Relaxed structures: ScCu9Ga2

In ScCu9Ga2, one Ga atom in 8 was replaced by Al, Si or In. All runs used one cell of 48 atoms, in which the atoms and the lattice relaxed.

ScCu9Ga2 (R-3m), relaxed in PBEsol:
{"group": "R-3m", "cell": {"a": 4.823, "c": 23.483}, "sites": [["Cu", "3b", 0, 0, 0.5], ["Cu", "6c", 0, 0, 0.3339], ["Cu", "18h", 0.0047, 0.5023, 0.9145], ["Ga", "6c", 0, 0, 0.1403], ["Sc", "3a", 0, 0, 0]]}

ScCu9Ga2 (R-3m), relaxed in r2SCAN:
{"group": "R-3m", "cell": {"a": 4.849, "c": 23.489}, "sites": [["Cu", "3b", 0, 0, 0.5], ["Cu", "6c", 0, 0, 0.334], ["Cu", "18h", 0.005, 0.5025, 0.9143], ["Ga", "6c", 0, 0, 0.1406], ["Sc", "3a", 0, 0, 0]]}

ScCu9Ga2 (R-3m), relaxed in HSE06:
{"group": "R-3m", "cell": {"a": 4.917, "c": 23.748}, "sites": [["Cu", "3b", 0, 0, 0.5], ["Cu", "6c", 0, 0, 0.3342], ["Cu", "18h", 0.0053, 0.5027, 0.9143], ["Ga", "6c", 0, 0, 0.14], ["Sc", "3a", 0, 0, 0]]}

Al substituting for Ga in ScCu9Ga2 (R-3m), 1 in 8, relaxed in PBEsol:
{"group": "R3m", "cell": {"a": 9.636, "c": 23.506}, "sites": [["Al", "3a", 0, 0, 0.8567], ["Cu", "3a", 0, 0, 0.3336], ["Cu", "3a", 0, 0, 0.5001], ["Cu", "3a", 0, 0, 0.6658], ["Cu", "9b", 0.0043, 0.5022, 0.4999], ["Cu", "9b", 0.082, 0.1641, 0.7518], ["Cu", "9b", 0.0846, 0.1693, 0.5811], ["Cu", "9b", 0.1647, 0.0823, 0.2473], ["Cu", "9b", 0.1667, 0.3334, 0.6672], ["Cu", "9b", 0.1669, 0.3339, 0.9995], ["Cu", "9b", 0.169, 0.0845, 0.4189], ["Cu", "18c", 0.0022, 0.2509, 0.0857], ["Cu", "18c", 0.0861, 0.4171, 0.5812], ["Ga", "3a", 0, 0, 0.1404], ["Ga", "9b", 0.0001, 0.5, 0.1409], ["Ga", "9b", 0.0006, 0.5003, 0.86], ["Sc", "3a", 0, 0, 0.0003], ["Sc", "9b", 0.1667, 0.3334, 0.3339]]}

Al substituting for Ga in ScCu9Ga2 (R-3m), 1 in 8, relaxed in r2SCAN:
{"group": "R3m", "cell": {"a": 9.682, "c": 23.535}, "sites": [["Al", "3a", 0, 0, 0.6439], ["Cu", "3a", 0, 0, 0.1662], ["Cu", "3a", 0, 0, 0.8344], ["Cu", "3a", 0, 0, 0.9999], ["Cu", "9b", 0, 0.5, 0.166], ["Cu", "9b", 0.0006, 0.5003, 0.834], ["Cu", "9b", 0.0823, 0.1646, 0.2528], ["Cu", "9b", 0.0846, 0.1692, 0.0809], ["Cu", "9b", 0.164, 0.082, 0.7481], ["Cu", "9b", 0.1689, 0.3378, 0.3334], ["Cu", "9b", 0.1695, 0.0847, 0.919], ["Cu", "18c", 0.0025, 0.2495, 0.5855], ["Cu", "18c", 0.0848, 0.4157, 0.0808], ["Ga", "3a", 0, 0, 0.3592], ["Ga", "9b", 0.001, 0.5005, 0.3585], ["Ga", "9b", 0.167, 0.334, 0.9738], ["Sc", "3a", 0, 0, 0.5004], ["Sc", "9b", 0, 0.5, 0.4996]]}

Al substituting for Ga in ScCu9Ga2 (R-3m), 1 in 8, relaxed in HSE06:
{"group": "R3m", "cell": {"a": 9.821, "c": 23.773}, "sites": [["Al", "3a", 0, 0, 0.6429], ["Cu", "3a", 0, 0, 0.1661], ["Cu", "3a", 0, 0, 0.8345], ["Cu", "3a", 0, 0, 0.9999], ["Cu", "9b", 0.0006, 0.5003, 0.8341], ["Cu", "9b", 0.0822, 0.1644, 0.2528], ["Cu", "9b", 0.0847, 0.1693, 0.0809], ["Cu", "9b", 0.1637, 0.0819, 0.748], ["Cu", "9b", 0.1667, 0.3334, 0.4992], ["Cu", "9b", 0.1687, 0.3374, 0.3334], ["Cu", "9b", 0.1697, 0.0849, 0.9191], ["Cu", "18c", 0.0026, 0.2495, 0.5856], ["Cu", "18c", 0.0848, 0.4156, 0.0809], ["Ga", "3a", 0, 0, 0.3602], ["Ga", "9b", 0.0005, 0.5002, 0.3595], ["Ga", "9b", 0.1671, 0.3341, 0.9728], ["Sc", "3a", 0, 0, 0.5001], ["Sc", "9b", 0.0003, 0.5002, 0.4994]]}

Si substituting for Ga in ScCu9Ga2 (R-3m), 1 in 8, relaxed in PBEsol:
48
Lattice="0.0006 -5.5722 -7.7988 -4.8254 2.7866 -7.7988 4.8274 2.7871 -7.7995" pbc="T T T"
Sc 0.004 -0.003 -23.36
Ga 0.002 0.005 -20.118
Cu -1.19 -0.679 -17.586
Cu 1.194 -0.678 -17.584
Cu 0.001 1.372 -17.609
Cu -2.419 -1.39 -15.616
Cu 2.428 -1.384 -15.617
Cu 0.001 -0.014 -15.581
Sc -2.413 1.393 -15.56
Sc 2.412 1.398 -15.562
Cu -0.003 2.784 -15.642
Sc 0.005 -2.783 -15.431
Cu 1.189 3.473 -13.651
Cu -2.395 -2.766 -13.56
Cu 2.401 -2.765 -13.568
Cu -3.602 -0.706 -13.611
Cu -1.214 -0.718 -13.566
Cu 1.219 -0.718 -13.568
Cu 3.606 -0.704 -13.605
Cu 0.002 1.417 -13.64
Cu -1.185 3.472 -13.64
Si 0.004 -2.784 -12.298
Ga -2.414 1.393 -12.319
Ga 2.417 1.392 -12.32
Cu -4.817 0.005 -11.704
Cu 0.004 0.107 -11.705
Cu -2.319 4.13 -11.705
Cu 2.305 4.117 -11.705
Ga -2.414 -1.391 -11.104
Ga 2.416 -1.391 -11.104
Ga -0.001 2.786 -11.051
Cu -1.189 -3.473 -9.881
Cu 1.189 -3.473 -9.87
Cu 0 -1.413 -9.87
Cu -3.6 0.708 -9.801
Cu -1.227 0.702 -9.791
Cu 1.229 0.702 -9.788
Cu 3.601 0.708 -9.81
Cu -2.419 2.766 -9.791
Cu 2.422 2.766 -9.786
Cu -0.003 -2.788 -7.826
Cu -0.001 -0.008 -7.817
Cu -2.392 1.405 -7.781
Cu 2.401 1.4 -7.782
Cu 0 -1.374 -5.812
Cu -1.18 0.702 -5.761
Cu 1.183 0.7 -5.767
Ga 0 -0.003 -3.305

Si substituting for Ga in ScCu9Ga2 (R-3m), 1 in 8, relaxed in r2SCAN:
48
Lattice="0.0015 -5.6011 -7.8029 -4.85 2.8018 -7.8029 4.8554 2.8033 -7.8054" pbc="T T T"
Sc 0.011 -0.003 -23.364
Ga 0.006 0.01 -20.121
Cu -1.192 -0.682 -17.599
Cu 1.203 -0.676 -17.594
Cu 0.001 1.379 -17.628
Cu -0.009 2.796 -15.66
Cu -2.428 -1.401 -15.629
Cu 2.452 -1.385 -15.633
Cu 0.002 -0.011 -15.588
Sc -2.43 1.398 -15.558
Sc 2.427 1.41 -15.562
Sc 0.014 -2.793 -15.406
Cu 1.196 3.491 -13.679
Cu -2.406 -2.779 -13.554
Cu 2.422 -2.775 -13.575
Cu -3.617 -0.709 -13.621
Cu -1.218 -0.721 -13.569
Cu 1.234 -0.716 -13.575
Cu 3.631 -0.705 -13.609
Cu 0.003 1.428 -13.649
Cu -1.187 3.49 -13.649
Si 0.014 -2.793 -12.297
Ga -2.425 1.401 -12.317
Ga 2.436 1.4 -12.318
Cu -4.83 0.013 -11.712
Cu 0.012 0.114 -11.714
Cu 2.282 4.119 -11.716
Cu -2.321 4.155 -11.714
Ga -2.431 -1.395 -11.114
Ga 2.435 -1.395 -11.115
Ga -0.003 2.799 -11.056
Cu -1.194 -3.49 -9.915
Cu 1.196 -3.49 -9.884
Cu 0.001 -1.421 -9.884
Cu -3.617 0.713 -9.801
Cu -1.235 0.706 -9.805
Cu 1.238 0.708 -9.796
Cu 3.619 0.711 -9.825
Cu -2.431 2.779 -9.805
Cu 2.441 2.779 -9.791
Cu -0.008 -2.806 -7.835
Cu -0.003 -0.002 -7.826
Cu -2.392 1.42 -7.785
Cu 2.416 1.407 -7.786
Cu 0.002 -1.378 -5.818
Cu -1.185 0.706 -5.751
Cu 1.191 0.705 -5.766
Ga 0.001 -0.009 -3.311

In substituting for Ga in ScCu9Ga2 (R-3m), 1 in 8, relaxed in PBEsol:
48
Lattice="0.0002 -5.5798 -7.8563 -4.8322 2.7901 -7.8563 4.8327 2.7901 -7.8562" pbc="T T T"
Sc 0.001 0.001 -23.564
Ga 0.001 0 -20.271
Cu -1.19 -0.689 -17.721
Cu 1.191 -0.689 -17.721
Cu 0 1.375 -17.728
Cu -2.416 -1.395 -15.724
Cu 2.416 -1.395 -15.724
Cu 0.001 -0.001 -15.702
Sc -2.416 1.395 -15.708
Sc 2.417 1.395 -15.707
Cu 0.001 2.79 -15.735
Cu -2.447 -2.772 -13.707
Cu 2.447 -2.772 -13.706
Cu -3.612 -0.704 -13.703
Cu -1.238 -0.68 -13.707
Cu 1.239 -0.679 -13.706
Cu 3.613 -0.704 -13.703
Cu 0 1.42 -13.714
Cu -1.186 3.475 -13.714
Cu 1.187 3.475 -13.714
In 0 -2.79 -12.37
Ga -2.416 1.395 -12.414
Ga 2.417 1.395 -12.415
Cu 0 0.042 -11.787
Cu -2.379 4.164 -11.787
Cu 2.381 4.164 -11.787
Ga 0 2.79 -11.158
Ga -2.461 -1.369 -11.124
Ga 2.462 -1.369 -11.124
Cu -1.199 -3.482 -9.864
Cu 1.199 -3.482 -9.864
Cu 0 -1.405 -9.864
Cu -3.607 0.708 -9.872
Cu -1.224 0.708 -9.865
Cu 1.224 0.709 -9.865
Cu 3.607 0.708 -9.871
Cu -2.415 2.771 -9.865
Cu 2.415 2.771 -9.865
Cu 0 0 -7.867
Sc 0 2.79 -7.914
Cu 0 -2.79 -7.848
Cu -2.415 1.395 -7.846
Cu 2.416 1.396 -7.846
Cu -1.208 0.662 -5.85
Cu 1.208 0.662 -5.85
Cu 0 -1.382 -5.847
Cu 0 -2.79 -3.931
Ga 0 -0.053 -3.268

In substituting for Ga in ScCu9Ga2 (R-3m), 1 in 8, relaxed in r2SCAN:
{"group": "R3m", "cell": {"a": 9.718, "c": 23.579}, "sites": [["Cu", "3a", 0, 0, 0.0001], ["Cu", "3a", 0, 0, 0.1659], ["Cu", "3a", 0, 0, 0.8341], ["Cu", "9b", 0.0003, 0.5002, 0.1663], ["Cu", "9b", 0.0045, 0.5023, 0.0002], ["Cu", "9b", 0.0817, 0.1635, 0.2519], ["Cu", "9b", 0.0846, 0.1692, 0.0812], ["Cu", "9b", 0.1653, 0.0826, 0.7484], ["Cu", "9b", 0.1667, 0.3334, 0.1675], ["Cu", "9b", 0.1683, 0.0842, 0.9189], ["Cu", "18c", 0.0023, 0.2548, 0.5855], ["Cu", "18c", 0.0847, 0.4155, 0.0815], ["Ga", "3a", 0, 0, 0.3591], ["Ga", "9b", 0, 0.5, 0.6402], ["Ga", "9b", 0.17, 0.3399, 0.6939], ["In", "3a", 0, 0, 0.6416], ["Sc", "3a", 0, 0, 0.4955], ["Sc", "9b", 0.1667, 0.3334, 0.8322]]}

In substituting for Ga in ScCu9Ga2 (R-3m), 1 in 8, relaxed in HSE06:
{"group": "R3m", "cell": {"a": 9.852, "c": 23.852}, "sites": [["Cu", "3a", 0, 0, 0.3343], ["Cu", "3a", 0, 0, 0.5], ["Cu", "3a", 0, 0, 0.6659], ["Cu", "9b", 0, 0.5, 0.6659], ["Cu", "9b", 0.0825, 0.165, 0.7519], ["Cu", "9b", 0.0843, 0.1686, 0.5812], ["Cu", "9b", 0.1634, 0.0817, 0.2482], ["Cu", "9b", 0.1667, 0.3335, 0.6673], ["Cu", "9b", 0.1688, 0.3376, 0.8333], ["Cu", "9b", 0.1693, 0.0847, 0.4189], ["Cu", "18c", 0.0026, 0.2511, 0.0853], ["Cu", "18c", 0.0813, 0.4122, 0.5813], ["Ga", "3a", 0, 0, 0.1398], ["Ga", "9b", 0.0001, 0.5, 0.8604], ["Ga", "9b", 0.0068, 0.5034, 0.1386], ["In", "3a", 0, 0, 0.8586], ["Sc", "3a", 0, 0, 0.0032], ["Sc", "9b", 0.1667, 0.3333, 0.3338]]}
